Relaxed structures: MoB2

In MoB2, every Mo atom was replaced by V, W or Re. Each began in the structure of MoB2, and the atoms and the lattice relaxed within its symmetry.

VB2 (R-3m), relaxed in PBEsol:
{"group": "R-3m", "cell": {"a": 2.92, "c": 19.934}, "sites": [["B", "6c", 0, 0, 0.1815], ["B", "6c", 0, 0, 0.3344], ["V", "6c", 0, 0, 0.0745]]}

VB2 (R-3m), held on the lattice of MoB2, relaxed in PBEsol:
{"group": "R-3m", "cell": {"a": 3.0, "c": 20.792}, "sites": [["B", "6c", 0, 0, 0.1805], ["B", "6c", 0, 0, 0.3344], ["V", "6c", 0, 0, 0.0748]]}

VB2 (R-3m), held on the lattice of MoB2, relaxed in r2SCAN:
{"group": "R-3m", "cell": {"a": 3.014, "c": 20.867}, "sites": [["B", "6c", 0, 0, 0.1802], ["B", "6c", 0, 0, 0.3346], ["V", "6c", 0, 0, 0.0751]]}
